Relaxed structures: CoCu

Biaxial strain was applied to CoCu in the (11-20) plane. Positive strain is tensile. The atoms and the rest of the lattice relaxed, so that the only stress is the imposed one.

CoCu (P-6m2), -0.8% biaxial strain in the (11-20) plane, spin-polarized, relaxed in PBEsol (VASP):
{"group": "Amm2", "cell": {"a": 4.136, "b": 2.478, "c": 4.226}, "sites": [["Co", "2b", 0.5, 0, 0.3356], ["Cu", "2a", 0, 0, 0.9977]]}

CoCu (P-6m2), -1.6% biaxial strain in the (11-20) plane, spin-polarized, relaxed in PBEsol (VASP):
{"group": "Amm2", "cell": {"a": 4.103, "b": 2.498, "c": 4.192}, "sites": [["Co", "2b", 0.5, 0, 0.3384], ["Cu", "2a", 0, 0, 0.9949]]}

CoCu (P-6m2), -2.4% biaxial strain in the (11-20) plane, spin-polarized, relaxed in PBEsol (VASP):
{"group": "Amm2", "cell": {"a": 4.07, "b": 2.522, "c": 4.158}, "sites": [["Co", "2b", 0.5, 0, 0.3417], ["Cu", "2a", 0, 0, 0.9916]]}

CoCu (P-6m2), -2.4% biaxial strain in the (11-20) plane, other dimensions held, spin-polarized, relaxed in PBEsol (VASP):
{"group": "Amm2", "cell": {"a": 4.07, "b": 2.46, "c": 4.158}, "sites": [["Co", "2b", 0.5, 0, 0.3372], ["Cu", "2a", 0, 0, 0.9962]]}
